Tetragonal Nb4TiMo3 from first principles

Nb4TiMo3 was modelled from Nb4WMo3 (P4/mmm) by replacing W by Ti.

Method
Structure relaxed by r2SCAN in a DFT program. Relaxed separately: PBEsol.

Computing times, on virtual CPUs of a shared AMD EPYC server
Method | k-points | One run
r2SCAN | 11×11×3 | 35 s on 1 CPU
PBEsol | 11×11×3 | 29 s on 1 CPU
r2SCAN+SOC | 11×11×3 | 78 s on 1 CPU
HSE06 | 9×9×3 | 46 s on 6 CPUs
HISS | 9×9×3 | 36 s on 6 CPUs
One run is the wall time to compute the 8-atom cell from scratch, at fixed geometry with those k-points, plus any analysis of its bands, orbitals and charges, which differs between methods.

The resistivity is only the part that phonons cause in a perfect, ordered crystal, by the Boltzmann equation with harmonic phonons and no thermal expansion. In tests, half of 74 compounds measured 1.1 to 2 times r2SCAN's value, or 1.2 to 2.1 times PBEsol's, in part from their defects. A quarter measured more, carbides often several times as much, and a few about a third less than was computed. With a mean free path under about 3 nm a real metal's resistivity begins to saturate. That is left out, and may be why PBEsol puts titanium's and vanadium's about 25% high. Vanadium's is 60% high in r2SCAN, which makes its coupling too strong. The mean over directions is the inverse of the mean conductivity, and is near a polycrystal's value.

Properties
Method | Formation energy (eV/atom) | Volume per atom (Å³) | Resistivity from phonons at 300 K (mean over directions), in μΩ cm | Bulk modulus (GPa)
r2SCAN | −0.086 | 16.88 | 31.2 | n/a
PBEsol | −0.085 | 16.44 | 23.8 | 202

It has no band gap in r2SCAN, and the states at the Fermi level are mainly Nb d and Mo d. It has none in HSE06 or HISS either. The machine-learned potential PET-MAD-S 1.6 disagrees on the bulk modulus, giving 136 GPa.

Stability
At 0 K, r2SCAN finds no imaginary vibration in a supercell of 256 atoms.

Structure
{"space_group": "P4/mmm (No. 123)", "abc_angstrom": [3.228, 3.228, 12.961], "angles": [90, 90, 90], "sites": [["Nb", "2g", 0, 0, 0.1328], ["Nb", "2g", 0, 0, 0.3771], ["Mo", "1d", 0.5, 0.5, 0.5], ["Mo", "2h", 0.5, 0.5, 0.2504], ["Ti", "1c", 0.5, 0.5, 0]]}